Crystal record: NbW3Al4 (Pm)

This crystal was derived from TiAl (Pnma) by replacing 25% of the Ti by Nb in an ordered pattern, then replacing Ti by W.

How was it computed?
Structure relaxed by r2SCAN in our DFT code. Relaxed separately: the hybrid HSE06 (our DFT code), PBEsol (our DFT code) and the hybrid HSE12+SOC (our DFT code).

Computing times, on virtual CPUs of a shared AMD EPYC server
Method | k-points | One run
r2SCAN (our DFT code) | 7×8×6 | 1.7 min on 1 CPU
r2SCAN (VASP) | 7×8×6 | not given
PBEsol (our DFT code) | 7×8×6 | 74 s on 1 CPU
r2SCAN+rVV10 (our DFT code) | 7×8×6 | 69 s on 1 CPU
OFR2 (VASP) | 7×8×6 | not given
HSE06 (our DFT code) | 6×7×5 | 2 min on 2 CPUs
HSE12+SOC (our DFT code) | 6×7×5 | 4.1 min on 16 CPUs
One run is the wall time to compute the 8-atom cell from scratch, at fixed geometry with those k-points, plus any analysis of its bands, orbitals and charges, which differs between methods.

HSE06 tends to make a metal's bands too wide and its moments too large, so a GGA is often nearer to measurement. HSE12+SOC tends to make a metal's bands too wide and its moments too large, so a GGA is often nearer to measurement. HSE12 is a refit of the screened hybrid HSE06, with more exact exchange. The density of states is a broadened average over interpolated bands, and can be 20% or more from the value at the Fermi level itself.

Where are the atoms?
The crystal is monoclinic (Pm). Its primitive cell in extended XYZ format, in Å:
8
Lattice="4.9916 0 -0.24 0 4.5139 0 -0.2789 0 5.5603" pbc="T T T"
Al 2.919 1.128 0.607
Al 1.765 3.385 4.722
Al 4.401 3.385 3.131
Al 0.349 1.128 2.184
Nb 2.739 1.128 3.413
W 1.967 3.385 1.888
W 4.562 3.385 0.319
W 0.149 1.128 5.017

What does the calculation predict?
Property | r2SCAN | HSE06 | PBEsol | HSE12+SOC
Formation energy (eV/atom) | −0.070 | −0.063 | −0.045 | n/a
Volume per atom (Å³) | 15.62 | 15.58 | 15.48 | 15.55
Bulk modulus (GPa) | n/a | n/a | 185 | n/a
Density of states at E_F (states/eV per atom) | 0.43 | 0.31 | 0.54 | 0.27
Shear modulus (GPa) | n/a | n/a | 31 | n/a
Debye temperature from elasticity (K) | n/a | n/a | 237 | n/a
Highest phonon at Γ (cm⁻¹) | 358 | 355 | 349 | n/a

It has no band gap in r2SCAN. It has none in HSE06 or HSE12+SOC either. The machine-learned potential MACE-MPA-0 disagrees on the shear modulus, giving 50 GPa.

What is known of its stability?
At 0 K, r2SCAN finds no imaginary vibration at the zone centre.